Relaxed structures: ZrTiCu2

In ZrTiCu2, every Ti atom was replaced by Mn or Ta. Each began in the structure of ZrTiCu2, and the atoms and the lattice relaxed within its symmetry.

ZrMnCu2 (P4mm), held on the lattice of ZrTiCu2, spin-polarized, relaxed in PBEsol (GPAW):
{"group": "P4mm", "cell": {"a": 4.391, "c": 9.599}, "sites": [["Cu", "2c", 0, 0.5, 0.3177], ["Cu", "2c", 0, 0.5, 0.7004], ["Cu", "2c", 0, 0.5, 0.9817], ["Mn", "1a", 0, 0, 0.8394], ["Mn", "1b", 0.5, 0.5, 0.1498], ["Mn", "1b", 0.5, 0.5, 0.8407], ["Zr", "1a", 0, 0, 0.1545], ["Zr", "1a", 0, 0, 0.5164], ["Zr", "1b", 0.5, 0.5, 0.4995]]}
